Relaxed structures: CuZr

A uniaxial stress strained CuZr along [111]. Positive strain is tensile. The atoms and the rest of the lattice relaxed, so that the only stress is the imposed one.

CuZr (Pm-3m), unstable to distortion according to a learned potential, relaxed in PBEsol (VASP):
{"group": "Pm-3m", "cell": {"a": 3.227}, "sites": [["Cu", "1a", 0, 0, 0], ["Zr", "1b", 0.5, 0.5, 0.5]]}

CuZr (Pm-3m), unstable to distortion according to a learned potential, relaxed in WC (SIESTA):
{"group": "Pm-3m", "cell": {"a": 3.225}, "sites": [["Cu", "1a", 0, 0, 0], ["Zr", "1b", 0.5, 0.5, 0.5]]}

CuZr (Pm-3m), +1.5% uniaxial strain along [111], relaxed in PBEsol (VASP):
{"group": "R-3m", "cell": {"a": 4.54, "c": 5.673}, "sites": [["Cu", "3a", 0, 0, 0], ["Zr", "3b", 0, 0, 0.5]]}

CuZr (Pm-3m), +1.5% uniaxial strain along [111], relaxed in WC (SIESTA):
{"group": "R-3m", "cell": {"a": 4.54, "c": 5.67}, "sites": [["Cu", "3a", 0, 0, 0], ["Zr", "3b", 0, 0, 0.5]]}

CuZr (Pm-3m), +3% uniaxial strain along [111], relaxed in PBEsol (VASP):
{"group": "R-3m", "cell": {"a": 4.517, "c": 5.757}, "sites": [["Cu", "3a", 0, 0, 0], ["Zr", "3b", 0, 0, 0.5]]}

CuZr (Pm-3m), +3% uniaxial strain along [111], relaxed in WC (SIESTA):
{"group": "R-3m", "cell": {"a": 4.517, "c": 5.754}, "sites": [["Cu", "3a", 0, 0, 0], ["Zr", "3b", 0, 0, 0.5]]}

CuZr (Pm-3m), +4.5% uniaxial strain along [111], relaxed in PBEsol (VASP):
{"group": "R-3m", "cell": {"a": 4.495, "c": 5.84}, "sites": [["Cu", "3a", 0, 0, 0], ["Zr", "3b", 0, 0, 0.5]]}

CuZr (Pm-3m), +4.5% uniaxial strain along [111], relaxed in r2SCAN (VASP):
{"group": "R-3m", "cell": {"a": 4.533, "c": 5.891}, "sites": [["Cu", "3a", 0, 0, 0], ["Zr", "3b", 0, 0, 0.5]]}

CuZr (Pm-3m), +4.5% uniaxial strain along [111], relaxed in WC (SIESTA):
{"group": "R-3m", "cell": {"a": 4.496, "c": 5.838}, "sites": [["Cu", "3a", 0, 0, 0], ["Zr", "3b", 0, 0, 0.5]]}

CuZr (Pm-3m), +4.5% uniaxial strain along [111], other dimensions held, relaxed in PBEsol (VASP):
{"group": "R-3m", "cell": {"a": 4.563, "c": 5.84}, "sites": [["Cu", "3a", 0, 0, 0], ["Zr", "3b", 0, 0, 0.5]]}

CuZr (Pm-3m), +4.5% uniaxial strain along [111], other dimensions held, relaxed in WC (SIESTA):
{"group": "R-3m", "cell": {"a": 4.561, "c": 5.838}, "sites": [["Cu", "3a", 0, 0, 0], ["Zr", "3b", 0, 0, 0.5]]}
